Trigonal HgMg3S4 from first principles

This crystal was derived from HgZn3Te4 (P3m1; itself made from ZnTe by substitution) by replacing Te by S, then replacing Zn by Mg.

VASP relaxed the cell in PBE, with PBE PAW potentials (Mg, S, Hg), a 450 eV cutoff, Gaussian smearing of 0.02 eV. That geometry also served for G0W0@PBEsol (VASP). A copy was also relaxed with the machine-learned potential SevenNet-0.

Computing times, on virtual CPUs of a shared server
Method | k-points | One run
PBE (VASP) | 7×7×2 | not given
GLLB-SC (GPAW) | 7×7×2 | 66 s on 2 CPUs
HSE06@PBE (GPAW) | 4×4×1 | 66 s on 2 CPUs
G0W0@PBEsol (VASP) | 3×3×1 | not given
SevenNet-0 | n/a | under 1 s on 1 CPU
One run is the wall time to compute the 8-atom cell from scratch, at fixed geometry with those k-points, plus any analysis of its bands, orbitals and charges, which differs between methods.

The G0W0@PBEsol gap is rough, as its k-mesh is coarse. Spin-orbit coupling is left out of the properties listed below, though the crystal holds Hg. The formation energy's elemental references include the S8 molecule.

The crystal is trigonal (P3m1). Its primitive cell in extended XYZ format, in Å:
8
Lattice="-2.05 3.5508 0 -2.05 -3.5508 0 0 0 13.1873" pbc="T T T"
Mg -2.05 1.184 3.351
Mg -2.05 -1.184 6.564
Mg -2.05 1.184 9.768
S -2.05 -1.184 2.63
S -2.05 1.184 5.82
S -2.05 -1.184 9.03
S -2.05 1.184 12.248
Hg -2.05 -1.184 0.041

Mg has 4 S at 2.47 to 2.48 Å; Hg has 4 S at 2.56 to 2.59 Å.

At 0 K, PBE finds no imaginary vibration at the zone centre.

Band gap (eV): PBE gives 1.27, G0W0@PBEsol gives 2.04
Formation energy (eV/atom): PBE gives −1.090, SevenNet-0 gives −1.079
Volume per atom (Å³): PBE gives 24.00, SevenNet-0 gives 24.08
Bulk modulus (GPa): PBE gives 54, SevenNet-0 gives 51
Harmonic-mean electron mass (m_e): PBE gives 0.204
Harmonic-mean hole mass (m_e): PBE gives 0.48

In PBE the gap is direct; the valence edge is mainly S p; the conduction edge is mainly Hg s and S s.